Relaxed structures: MoN

In MoN, one N atom in 16 was replaced by C, O or S. All runs used one cell of 32 atoms, in which the atoms and the lattice relaxed.

O substituting for N in MoN (P63/mmc), 1 in 16, relaxed in PBEsol (VASP):
{"group": "P3m1", "cell": {"a": 5.669, "c": 11.337}, "sites": [["Mo", "1b", "1/3", "2/3", 0.2491], ["Mo", "1b", "1/3", "2/3", 0.4995], ["Mo", "1b", "1/3", "2/3", 0.7498], ["Mo", "1b", "1/3", "2/3", 0.9983], ["Mo", "3d", 0.3317, 0.1659, 0.0005], ["Mo", "3d", 0.3327, 0.1664, 0.751], ["Mo", "3d", 0.339, 0.1695, 0.2481], ["Mo", "3d", 0.3425, 0.1712, 0.504], ["N", "1a", 0, 0, 0.1303], ["N", "1c", "2/3", "1/3", 0.6274], ["N", "1c", "2/3", "1/3", 0.871], ["N", "3d", 0.1664, 0.3329, 0.6289], ["N", "3d", 0.1667, 0.3335, 0.8712], ["N", "3d", 0.5005, 0.001, 0.3704], ["N", "3d", 0.5007, 0.0014, 0.1271], ["O", "1a", 0, 0, 0.371]]}

S substituting for N in MoN (P63/mmc), 1 in 16, relaxed in PBEsol (VASP):
{"group": "P3m1", "cell": {"a": 5.722, "c": 11.401}, "sites": [["Mo", "1b", "1/3", "2/3", 0.2492], ["Mo", "1b", "1/3", "2/3", 0.5009], ["Mo", "1b", "1/3", "2/3", 0.751], ["Mo", "1b", "1/3", "2/3", 0.9984], ["Mo", "3d", 0.332, 0.166, 0.7526], ["Mo", "3d", 0.3333, 0.1666, 0.9996], ["Mo", "3d", 0.3449, 0.1725, 0.2436], ["Mo", "3d", 0.356, 0.178, 0.5067], ["N", "1a", 0, 0, 0.1258], ["N", "1c", "2/3", "1/3", 0.6394], ["N", "1c", "2/3", "1/3", 0.8725], ["N", "3d", 0.0046, 0.5023, 0.1233], ["N", "3d", 0.1664, 0.3328, 0.8703], ["N", "3d", 0.1677, 0.3353, 0.6301], ["N", "3d", 0.5019, 0.0038, 0.3682], ["S", "1a", 0, 0, 0.38]]}
